Computed properties of LiNbIrTl (F-43m)

This crystal was modelled from LiNbIrIn (F-43m) by replacing In by Tl.

Method
We optimised the atoms and lattice with plane-wave r2SCAN in VASP, keeping the symmetry. We then ran the hybrid HSE06 (VASP) on the result.

Computing times, on virtual CPUs of a shared Intel Xeon server
Method | k-points | One run
r2SCAN (VASP) | 8×8×8 | not given
TASK (GPAW) | 8×8×8 | 48 s on 2 CPUs
mBJ (VASP) | 8×8×8 | not given
revPBE0 (VASP) | 5×5×5 | not given
HSE06 (VASP) | 5×5×5 | not given
PBEsol+DMFT (w2dynamics) | 16×16×16 | not given
One run is the wall time to compute the 4-atom cell from scratch, at fixed geometry with those k-points, plus any analysis of its bands, orbitals and charges, which differs between methods. DMFT's k-points and times are for primitive cells, which can have fewer atoms, and one run covers its bands and all the iterations of its loop.

Spin-orbit coupling is left out of the gap, though the crystal holds Ir and Tl. A mobility here is the drift mobility that phonons alone allow, with no impurities, defects or alloy disorder; a Hall mobility can be 0.6 to 2 times that. It is from the Boltzmann equation at the r2SCAN geometry, with bands fitted to a separate HSE06 run and spin–orbit coupling added. The phonons and couplings are PBEsol's, as the program for them takes no meta-GGA. The phonons are adjusted to match the speeds of sound and zone-centre vibrations of r2SCAN (VASP), and PBEsol's permittivity is lowered by a rule tuned to measured ones. In tests with r2SCAN the mobility was 0.7 to 1.2 times the highest measured one for the purest crystals (Si, Ge, GaAs and InP). Across 33 crystals this ratio was typically 1.3, as it was with PBEsol, and between 0.8 and 5 in four cases out of five. A change of under about 10% can be numerical. For electrons and holes, two kinds of valley lie so close in energy that HSE06's usual error could change the mobility greatly.

Properties
Band gap (eV): r2SCAN gives 0.93, HSE06 gives 1.35
Formation energy (eV/atom): r2SCAN gives −0.261
Volume per atom (Å³): r2SCAN gives 16.24
Electron mobility at 300 K (mean over directions), in cm²/(V s): r2SCAN gives 36

In r2SCAN the gap is indirect; the valence edge is mainly Ir d, Ir p and Tl p; the conduction edge is mainly Nb d. revPBE0 typically makes a semiconductor's gap 0.6 eV too wide. The hybrid revPBE0 in the program VASP disagrees on the band gap, giving 1.98 eV. Local-orbital BLYP in the program SIESTA disagrees on the band gap, giving 0.53 eV. Dynamical mean-field theory (PBEsol+DMFT in w2dynamics; U = 3 eV and J = 0.48 eV on Nb d) describes the paramagnet at 600 K. Such results depend on U and J, and a gap is typically 0.6 eV off. The paramagnet is an insulator, whose states are 48% Nb d just below the gap and 71% just above. It has a gap of about 0.7 eV and no large unscreened d moment.

Stability
At 0 K, r2SCAN finds no imaginary vibration at the zone centre.

Structure
The crystal is cubic (F-43m). Its primitive cell in JSON:
{"lattice_angstrom": [[0.0, 3.1906, 3.1906], [3.1906, 0.0, 3.1906], [3.1906, 3.1906, 0.0]], "species": ["Li", "Nb", "Tl", "Ir"], "fractional": [[0.0, 0.0, 0.0], [0.75, 0.75, 0.75], [0.25, 0.25, 0.25], [0.5, 0.5, 0.5]]}